Relaxed structures: Zr2SnS6

In Zr2SnS6, a fraction x of the Zr atoms was replaced by Hf. Every composition used one cell of 9 atoms with 2 of these sites, and the atoms and the lattice relaxed.

Zr2SnS6 (C2/m), relaxed in LDA (VASP):
{"group": "C2/m", "cell": {"a": 12.989, "b": 3.607, "c": 8.561, "beta": 103.61}, "sites": [["S", "4i", 0.0201, 0, 0.3122], ["S", "4i", 0.1409, 0.5, 0.035], ["S", "4i", 0.2013, 0.5, 0.6469], ["Sn", "2a", 0, 0, 0], ["Zr", "4i", 0.1589, 0.5, 0.3478]]}

Zr2SnS6 (C2/m), relaxed in vdW-DF3-opt1 (Quantum ESPRESSO):
{"group": "C2/m", "cell": {"a": 13.214, "b": 3.648, "c": 8.701, "beta": 104.06}, "sites": [["S", "4i", 0.0214, 0, 0.3117], ["S", "4i", 0.1404, 0.5, 0.0367], ["S", "4i", 0.2022, 0.5, 0.6454], ["Sn", "2a", 0, 0, 0], ["Zr", "4i", 0.1588, 0.5, 0.3481]]}

Zr2SnS6 (C2/m), relaxed in r2SCAN+rVV10+SOC (our DFT code):
{"group": "C2/m", "cell": {"a": 13.394, "b": 3.662, "c": 8.764, "beta": 104.59}, "sites": [["S", "4i", 0.0239, 0, 0.3069], ["S", "4i", 0.1366, 0.5, 0.0349], ["S", "4i", 0.2024, 0.5, 0.642], ["Sn", "2a", 0, 0, 0], ["Zr", "4i", 0.1601, 0.5, 0.3448]]}

HfZrSnS6 (Cm), relaxed in rVV10 (our DFT code):
{"group": "Cm", "cell": {"a": 13.327, "b": 3.694, "c": 8.805, "beta": 103.79}, "sites": [["Hf", "2a", 0.1607, 0.5, 0.3456], ["S", "2a", 0.0249, 0, 0.3132], ["S", "2a", 0.1397, 0.5, 0.0378], ["S", "2a", 0.2006, 0.5, 0.6404], ["S", "2a", 0.2983, 0, 0.3549], ["S", "2a", 0.3589, 0, 0.9638], ["S", "2a", 0.4773, 0.5, 0.6901], ["Sn", "2a", 0.499, 0.5, 0.0022], ["Zr", "2a", 0.3405, 0, 0.652]]}

HfZrSnS6 (Cm), relaxed in LDA (VASP):
{"group": "Cm", "cell": {"a": 12.985, "b": 3.593, "c": 8.55, "beta": 103.91}, "sites": [["Hf", "2a", 0.1603, 0.5, 0.3457], ["S", "2a", 0.0229, 0, 0.3146], ["S", "2a", 0.1408, 0.5, 0.037], ["S", "2a", 0.2, 0.5, 0.6431], ["S", "2a", 0.2982, 0, 0.3515], ["S", "2a", 0.358, 0, 0.9651], ["S", "2a", 0.48, 0.5, 0.6893], ["Sn", "2a", 0.4991, 0.5, 0.002], ["Zr", "2a", 0.3407, 0, 0.6516]]}

HfZrSnS6 (Cm), relaxed in vdW-DF3-opt1 (Quantum ESPRESSO):
{"group": "Cm", "cell": {"a": 13.212, "b": 3.637, "c": 8.691, "beta": 104.31}, "sites": [["Hf", "2a", 0.1603, 0.5, 0.3459], ["S", "2a", 0.0241, 0, 0.3137], ["S", "2a", 0.1401, 0.5, 0.0381], ["S", "2a", 0.201, 0.5, 0.6418], ["S", "2a", 0.2977, 0, 0.3534], ["S", "2a", 0.3585, 0, 0.9636], ["S", "2a", 0.4785, 0.5, 0.6898], ["Sn", "2a", 0.4991, 0.5, 0.002], ["Zr", "2a", 0.3408, 0, 0.6517]]}

HfZrSnS6 (Cm), relaxed in r2SCAN+rVV10+SOC (our DFT code):
{"group": "Cm", "cell": {"a": 13.388, "b": 3.647, "c": 8.749, "beta": 104.87}, "sites": [["Hf", "2a", 0.1616, 0.5, 0.3427], ["S", "2a", 0.0266, 0, 0.3091], ["S", "2a", 0.1367, 0.5, 0.0366], ["S", "2a", 0.201, 0.5, 0.6383], ["S", "2a", 0.2973, 0, 0.3564], ["S", "2a", 0.3624, 0, 0.9656], ["S", "2a", 0.476, 0.5, 0.6944], ["Sn", "2a", 0.4992, 0.5, 0.002], ["Zr", "2a", 0.3393, 0, 0.6549]]}

Hf2SnS6 (C2/m), relaxed in r2SCAN+rVV10 (our DFT code):
{"group": "C2/m", "cell": {"a": 13.389, "b": 3.635, "c": 8.731, "beta": 105.12}, "sites": [["Hf", "4i", 0.1621, 0.5, 0.343], ["S", "4i", 0.0266, 0, 0.3079], ["S", "4i", 0.1376, 0.5, 0.0359], ["S", "4i", 0.2013, 0.5, 0.6401], ["Sn", "2a", 0, 0, 0]]}

Hf2SnS6 (C2/m), relaxed in rVV10 (our DFT code):
{"group": "C2/m", "cell": {"a": 13.33, "b": 3.683, "c": 8.788, "beta": 104.01}, "sites": [["Hf", "4i", 0.1611, 0.5, 0.3457], ["S", "4i", 0.025, 0, 0.3119], ["S", "4i", 0.1408, 0.5, 0.0373], ["S", "4i", 0.2006, 0.5, 0.6419], ["Sn", "2a", 0, 0, 0]]}

Hf2SnS6 (C2/m), relaxed in vdW-DF3-opt1 (Quantum ESPRESSO):
{"group": "C2/m", "cell": {"a": 13.218, "b": 3.625, "c": 8.676, "beta": 104.56}, "sites": [["Hf", "4i", 0.1608, 0.5, 0.346], ["S", "4i", 0.0242, 0, 0.3124], ["S", "4i", 0.1411, 0.5, 0.0375], ["S", "4i", 0.2011, 0.5, 0.6432], ["Sn", "2a", 0, 0, 0]]}

Hf2SnS6 (C2/m), relaxed in LDA (SIESTA):
{"group": "C2/m", "cell": {"a": 12.792, "b": 3.579, "c": 8.462, "beta": 103.41}, "sites": [["Hf", "4i", 0.1612, 0.5, 0.3461], ["S", "4i", 0.0221, 0, 0.317], ["S", "4i", 0.1456, 0.5, 0.0354], ["S", "4i", 0.1984, 0.5, 0.6457], ["Sn", "2a", 0, 0, 0]]}
